KLiAu2S2 (Amm2)

This crystal was modelled from KNaAu2S2 (Amm2; itself made from KAuS by substitution) by replacing Na by Li.

The geometry is from PBE (our DFT code, 420 eV cutoff) under symmetry constraints. Single-point runs followed with G0W0@PBE (ABINIT). Values from the machine-learned potential PET-MAD-S 1.6+D3(BJ) and r2SCAN+D3(BJ)-ATM (our DFT code) follow a separate relaxation.

Computing times, on virtual CPUs of a shared Intel Xeon (Granite Rapids) server
Method | k-points | One run
PBE (our DFT code) | 4×5×5 | 56 s on 1 CPU
r2SCAN+D3(BJ)-ATM (our DFT code) | 4×5×5 | 36 s on 1 CPU
HSE06@PBE (GPAW) | 2×3×3 | not given
G0W0@PBE (ABINIT) | 2×2×2 | not given
PET-MAD-S 1.6+D3(BJ) | n/a | under 1 s on 1 CPU
One run is the wall time to compute the 6-atom cell from scratch, at fixed geometry with those k-points, plus any analysis of its bands, orbitals and charges, which differs between methods.

The G0W0@PBE gap is rough, as its k-mesh is coarse. The formation energy's elemental references include the S8 molecule. In PBE, the conduction edge lies off the points of symmetry and was only roughly located, which at times puts the electron mass 10% or more off.

The crystal is orthorhombic (Amm2). Its primitive cell in POSCAR format:
KLiAu2S2
1.0
-6.445 0 0
0 -2.9345 4.2218
0 2.9345 4.2218
Li S K Au
1 2 1 2
Direct
0.5 0.2808 0.2808
0 0.2241 0.2241
0.5 0.8237 0.8237
0 0.6256 0.6256
0.2507 0.0229 0.0229
0.7493 0.0229 0.0229

Property | PBE | G0W0@PBE | PET-MAD-S 1.6+D3(BJ) | r2SCAN+D3(BJ)-ATM
Band gap (eV) | 1.88 | 2.87 | n/a | 2.13
Formation energy (eV/atom) | −0.669 | n/a | −0.770 | −0.778
Volume per atom (Å³) | 26.62 | n/a | 23.66 | 23.97
Harmonic-mean electron mass (m_e) | 0.464 | n/a | n/a | 0.427
Harmonic-mean hole mass (m_e) | 1.05 | n/a | n/a | 0.94
Mean electronic permittivity | 4.85 | n/a | n/a | n/a
Highest TO phonon at Γ (cm⁻¹) | 322 | n/a | 338 | 338

In PBE the gap is indirect; the valence edge is mainly S p and Au d. In VASP, PBE gives a harmonic-mean electron mass of 0.516 m_e.

At 0 K, PBE finds it unstable, with imaginary vibration at the zone centre (down to 178i cm⁻¹).